Relaxed structures: Pb2TiSnO6

In Pb2TiSnO6, every Ti atom was replaced by Zr or Nb. Each began in the structure of Pb2TiSnO6, and the atoms and the lattice relaxed within its symmetry.

Pb2ZrSnO6 (P4/mmm), held on the lattice of Pb2TiSnO6, relaxed in PBE (VASP):
{"group": "P4/mmm", "cell": {"a": 4.06, "c": 8.061}, "sites": [["O", "2e", 0, 0.5, 0.5], ["O", "2f", 0, 0.5, 0], ["O", "2g", 0, 0, 0.253], ["Pb", "2h", 0.5, 0.5, 0.2531], ["Sn", "1b", 0, 0, 0.5], ["Zr", "1a", 0, 0, 0]]}
